Crystal record: NiAgCu (P3m1)

This crystal was modelled from CoAgCu (P3m1; itself made from Cu by substitution) by replacing Co by Ni.

Method
Structure relaxed by PBEsol in a DFT program. Also run on that structure: r2SCAN. Relaxed separately: the machine-learned potential PET-OMat-S.

Computing times, on virtual CPUs of a shared Intel Xeon (Granite Rapids) server
Method | k-points | One run
PBEsol | 15×15×6 | 2.2 min on 1 CPU
r2SCAN | 15×15×6 | 2.8 min on 1 CPU
PET-OMat-S | n/a | under 1 s on 1 CPU
One run is the wall time to compute the 3-atom cell from scratch, at fixed geometry with those k-points, plus any analysis of its bands, orbitals and charges, which differs between methods.

The density of states is a broadened average over interpolated bands, and can be 20% or more from the value at the Fermi level itself. In a related crystal, the mean Fermi velocity still moved on a denser k-mesh. The Fermi velocity is from interpolated bands, which at times puts it 10 to 20% too low. The spins were started parallel, and another order may lie lower.

Properties
Property | Method and value
Formation energy (eV/atom) | PBEsol gives 0.177, PET-OMat-S gives 0.171
Spin moment per atom (μB) | PBEsol gives 0.06, r2SCAN gives 0.15
Volume per atom (Å³) | PBEsol gives 12.88, PET-OMat-S gives 13.47
Bulk modulus (GPa) | PET-OMat-S gives 135
Density of states at E_F (states/eV per atom) | PBEsol gives 0.63, r2SCAN gives 0.56
Mean Fermi velocity (10⁵ m/s) | PBEsol gives 4.7, r2SCAN gives 5.4

It has no band gap in PBEsol, and the states at the Fermi level are mainly Ni d.

Stability
At 0 K, PET-OMat-S finds no imaginary vibration in a supercell of 48 atoms. In PBEsol it is unstable against its elements.

Structure
data_NiAgCu
_symmetry_space_group_name_H-M 'P3m1'
_symmetry_Int_Tables_number 156
_cell_length_a 2.654
_cell_length_b 2.654
_cell_length_c 6.335
_cell_angle_alpha 90
_cell_angle_beta 90
_cell_angle_gamma 120
loop_
_atom_site_label
_atom_site_fract_x
_atom_site_fract_y
_atom_site_fract_z
Ni1 0.6667 0.3333 0.6813
Cu1 0 0 0.9835
Ag1 0.3333 0.6667 0.3351